Relaxed structures: CaZnSn

In CaZnSn, one Sn atom in 8 was replaced by In or Sb. All runs used one cell of 24 atoms, in which the atoms and the lattice relaxed.

CaZnSn (P63mc), relaxed in r2SCAN:
{"group": "P6_3mc", "cell": {"a": 4.644, "c": 7.577}, "sites": [["Ca", "2a", 0, 0, 0.0022], ["Sn", "2b", "1/3", "2/3", 0.7827], ["Zn", "2b", "1/3", "2/3", 0.1903]]}

CaZnSn (started in P63mc), relaxed in PBEsol:
{"group": "Cmc2_1", "cell": {"a": 4.618, "b": 8.001, "c": 7.407}, "sites": [["Ca", "4a", 0, 0, 0.0022], ["Sn", "4a", 0, 0.3333, 0.7815], ["Zn", "4a", 0, 0.3334, 0.1915]]}

CaZnSn (P63mc), relaxed in HSE06:
{"group": "P6_3mc", "cell": {"a": 4.676, "c": 7.589}, "sites": [["Ca", "2a", 0, 0, 0.0008], ["Sn", "2b", "1/3", "2/3", 0.7829], ["Zn", "2b", "1/3", "2/3", 0.1916]]}

In substituting for Sn in CaZnSn (P63mc), 1 in 8, relaxed in r2SCAN:
24
Lattice="-4.643 0.0003 -7.6054 4.643 0.0003 -7.6054 4.643 -8.0394 0.0003" pbc="T T T"
Ca 0 0 -15.19
Ca 4.643 -8.027 -11.381
Ca 2.329 -4.026 -11.38
Zn 2.352 -6.682 -9.912
Zn 6.934 -6.682 -9.912
Zn 0 -2.678 -9.949
Zn 4.643 -2.714 -9.918
Sn 0 -5.372 -9.27
In 4.643 -5.359 -9.262
Sn -2.334 -1.334 -9.273
Sn 2.334 -1.334 -9.273
Ca 4.643 -8.032 -7.608
Ca 2.328 -4.024 -7.604
Ca 6.957 -4.024 -7.604
Zn 0 -5.362 -6.157
Zn 4.643 -5.361 -6.242
Zn -2.323 -1.338 -6.157
Zn 2.323 -1.338 -6.157
Sn 2.332 -6.696 -5.46
Sn 6.954 -6.696 -5.46
Sn 0 -2.676 -5.468
Sn 4.643 -2.689 -5.454
Ca 4.643 -8.036 -3.774
Ca 2.314 -4.026 -3.775

In substituting for Sn in CaZnSn (P63mc), 1 in 8, relaxed in PBEsol:
24
Lattice="-4.616 0.0002 -7.4427 4.616 0.0002 -7.4427 4.616 -7.9937 0.0002" pbc="T T T"
Ca 0 0 -14.866
Ca 4.616 -7.985 -11.139
Ca 2.315 -4.001 -11.138
Zn 2.337 -6.645 -9.704
Zn 6.895 -6.645 -9.704
Zn 0 -2.664 -9.733
Zn 4.616 -2.697 -9.708
Sn 0 -5.342 -9.071
In 4.616 -5.328 -9.068
Sn -2.32 -1.326 -9.074
Sn 2.32 -1.326 -9.074
Ca 4.616 -7.985 -7.446
Ca 2.316 -4.001 -7.442
Ca 6.916 -4.001 -7.442
Zn 4.616 -5.331 -6.096
Zn 0 -5.331 -6.027
Zn -2.309 -1.33 -6.028
Zn 2.309 -1.33 -6.028
Sn 2.318 -6.658 -5.34
Sn 6.914 -6.658 -5.34
Sn 0 -2.661 -5.349
Sn 4.616 -2.673 -5.337
Ca 4.616 -7.993 -3.694
Ca 2.301 -4.001 -3.695

In substituting for Sn in CaZnSn (P63mc), 1 in 8, relaxed in HSE06:
24
Lattice="-4.6783 0.0005 -7.6161 4.6783 0.0005 -7.6161 4.6783 -8.0986 0.0005" pbc="T T T"
Ca 0 0.001 -15.222
Ca 4.678 -8.087 -11.407
Ca 2.345 -4.055 -11.407
Zn 0 -2.698 -9.951
Zn 2.37 -6.731 -9.914
Zn 6.987 -6.731 -9.914
Zn 4.678 -2.733 -9.922
Sn 0 -5.411 -9.283
In 4.678 -5.398 -9.278
Sn -2.351 -1.344 -9.286
Sn 2.351 -1.344 -9.286
Ca 4.678 -8.093 -7.628
Ca 2.344 -4.053 -7.623
Ca 7.012 -4.053 -7.623
Zn 0 -5.401 -6.156
Zn 4.678 -5.401 -6.241
Zn -2.341 -1.347 -6.156
Zn 2.341 -1.347 -6.156
Sn 2.349 -6.746 -5.468
Sn 7.007 -6.746 -5.468
Sn 0 -2.695 -5.476
Sn 4.678 -2.708 -5.462
Ca 4.678 -8.093 -3.788
Ca 2.334 -4.056 -3.791

Sb substituting for Sn in CaZnSn (P63mc), 1 in 8, relaxed in r2SCAN:
24
Lattice="-4.6462 -0.0007 -7.6038 4.6462 -0.0007 -7.6038 4.6462 -8.0599 -0.0008" pbc="T T T"
Ca 2.342 -4.01 -11.395
Ca 0 -0.012 -11.387
Zn 2.258 -6.755 -9.998
Zn 7.035 -6.755 -9.998
Zn 4.646 -2.618 -9.982
Zn 0 -2.689 -9.935
Sb 4.646 -5.378 -9.407
Sn 0 -5.353 -9.269
Sn -2.305 -1.352 -9.25
Sn 2.305 -1.352 -9.25
Ca 0 -8.052 -7.599
Ca 4.646 -7.975 -7.574
Ca 2.389 -4.075 -7.579
Ca 6.903 -4.075 -7.579
Zn 0 -5.355 -6.166
Zn -2.309 -1.354 -6.175
Zn 2.309 -1.354 -6.175
Zn 4.646 -5.367 -5.741
Sn 2.306 -6.728 -5.476
Sn 6.986 -6.728 -5.476
Sn 0 -2.688 -5.508
Sn 4.646 -2.666 -5.479
Ca 2.304 -4.009 -3.791
Ca 0 -0.035 -3.819

Sb substituting for Sn in CaZnSn (P63mc), 1 in 8, relaxed in PBEsol:
24
Lattice="-4.6247 -0.0005 -7.4069 4.6247 -0.0005 -7.4069 4.6247 -8.0231 -0.0005" pbc="T T T"
Ca 4.625 -8.02 -14.809
Ca 2.327 -3.999 -11.1
Ca 0 -0.007 -11.092
Zn 2.256 -6.719 -9.731
Zn 6.993 -6.719 -9.731
Zn 0 -2.677 -9.691
Zn 4.625 -2.615 -9.722
Sb 4.625 -5.35 -9.124
Sn 0 -5.329 -9.027
Sn -2.296 -1.346 -9.013
Sn 2.296 -1.346 -9.013
Ca 4.625 -7.965 -7.378
Ca 2.359 -4.04 -7.382
Ca 6.891 -4.04 -7.382
Zn 0 -5.335 -6.007
Zn -2.302 -1.345 -6.003
Zn 2.302 -1.345 -6.003
Zn 4.625 -5.344 -5.674
Sn 0 -2.677 -5.355
Sn 2.292 -6.697 -5.335
Sn 6.957 -6.697 -5.335
Sn 4.625 -2.653 -5.331
Ca 2.298 -3.999 -3.693
Ca 0 -0.025 -3.717

Sb substituting for Sn in CaZnSn (P63mc), 1 in 8, relaxed in HSE06:
24
Lattice="-4.6818 -0.001 -7.598 4.6818 -0.001 -7.598 4.6818 -8.1239 -0.0011" pbc="T T T"
Ca 2.362 -4.039 -11.397
Ca 0 -0.015 -11.391
Zn 2.273 -6.809 -9.985
Zn 7.091 -6.809 -9.985
Zn 4.682 -2.639 -9.96
Zn 0 -2.712 -9.913
Sb 4.682 -5.421 -9.398
Sn 0 -5.397 -9.259
Sn -2.323 -1.362 -9.242
Sn 2.323 -1.362 -9.242
Ca 4.682 -8.04 -7.58
Ca 2.407 -4.106 -7.584
Ca 6.957 -4.106 -7.584
Zn 0 -5.399 -6.152
Zn -2.327 -1.365 -6.159
Zn 2.327 -1.365 -6.159
Zn 4.682 -5.41 -5.728
Sn 2.324 -6.781 -5.471
Sn 7.04 -6.781 -5.471
Sn 0 -2.711 -5.502
Sn 4.682 -2.688 -5.475
Ca 2.319 -4.038 -3.799
Ca 0 -0.041 -3.831
Ca 4.682 -8.116 -0.007
